Crystal record: Sr3LaSe4 (Cmmm)

The starting structure is a calculated one from the Alexandria database (agm003559858).

Method
The geometry is from r2SCAN (VASP, 450 eV cutoff) under symmetry constraints. Values from PBEsol (VASP) and the machine-learned potential MACE-MPA-0 follow a separate relaxation.

Computing times, on virtual CPUs of a shared Intel Xeon server
Method | k-points | One run
r2SCAN (VASP) | 5×5×9 | not given
r2SCAN (GPAW) | 5×5×9 | 4.8 min on 8 CPUs
PBEsol (VASP) | 5×5×9 | not given
MS-B86bl (VASP) | 5×5×9 | not given
r2SCAN+rVV10 (VASP) | 5×5×9 | not given
HSE06 (VASP) | 4×4×8 | not given
MACE-MPA-0 | n/a | under 1 s on 1 CPU
One run is the wall time to compute the 8-atom cell from scratch, at fixed geometry with those k-points, plus any analysis of its bands, orbitals and charges, which differs between methods. HSE06 (VASP) takes its exact exchange from every second k-point along each axis.

The density of states is a broadened average over interpolated bands, and can be 20% or more from the value at the Fermi level itself.

Properties
Formation energy (eV/atom): r2SCAN gives −2.312, PBEsol gives −2.030, MACE-MPA-0 gives −2.021
Volume per atom (Å³): r2SCAN gives 30.01, PBEsol gives 28.89, MACE-MPA-0 gives 30.22
Bulk modulus (GPa): MACE-MPA-0 gives 46
Density of states at E_F (states/eV per atom): r2SCAN gives 0.29, PBEsol gives 0.28

It has no band gap in r2SCAN, and the states at the Fermi level are mainly La d and Sr d. It has none in HSE06 either.

Stability
At 0 K, MACE-MPA-0 finds no imaginary vibration in a supercell of 16 atoms.

Structure
The crystal is orthorhombic (Cmmm). Its primitive cell in POSCAR format:
Sr3LaSe4
1.0
4.4063 -6.2214 0
4.4063 6.2214 0
0 0 4.3795
Se Sr La
4 3 1
Direct
0.2541 0.2541 0.5
0.7459 0.7459 0.5
0.7469 0.2531 0
0.2531 0.7469 0
0 0 0
0 0.5 0.5
0.5 0 0.5
0.5 0.5 0